Crystal record: Co3Pt2Al (P2/m)

The starting structure is that of CoPt (P4/mmm), with 1/3 of the Pt replaced by Al in one ordered arrangement.

How was it computed?
PBE: plane-wave DFT (VASP), gave the structure
MACE-MPA-0: machine-learned potential, relaxed for itself
LAK: meta-GGA DFT (VASP), relaxed for itself

Computing times, on virtual CPUs of a shared server
Method | k-points | One run
PBE (VASP) | 6×8×5 | 2.5 min on 12 CPUs
LAK (VASP) | 6×8×5 | 7.8 min on 16 CPUs
MACE-MPA-0 | n/a | under 1 s on 1 CPU
One run is the wall time to compute the 12-atom cell from scratch, at fixed geometry with those k-points, plus any analysis of its bands, orbitals and charges, which differs between methods.

The density of states is a broadened average over interpolated bands, and can be 20% or more from the value at the Fermi level itself. The spins were started parallel, and another order may lie lower.

What does the calculation predict?
Property | Method and value
Formation energy (eV/atom) | PBE gives −0.241, MACE-MPA-0 gives −0.254
Bulk modulus (GPa) | MACE-MPA-0 gives 207
Density of states within 0.4 eV of E_F (states/eV per atom) | PBE gives 1.20, LAK gives 0.55

What is known of its stability?
At 0 K, MACE-MPA-0 finds no imaginary vibration in a supercell of 48 atoms.

Where are the atoms?
The crystal is monoclinic (P2/m). Its primitive cell in POSCAR format:
Co3Pt2Al
1.0
5.8516 0 0.0666
0 3.7674 0
-2.2605 0 7.0799
Al Co Pt
2 6 4
Direct
0.6794 0.5 0.6752
0.3206 0.5 0.3248
0.6739 0 0.925
0.0033 0 0.7519
0.3404 0 0.5701
0.6596 0 0.4299
0.9967 0 0.2481
0.3261 0 0.075
0 0.5 0
0.345 0.5 0.826
0 0.5 0.5
0.655 0.5 0.174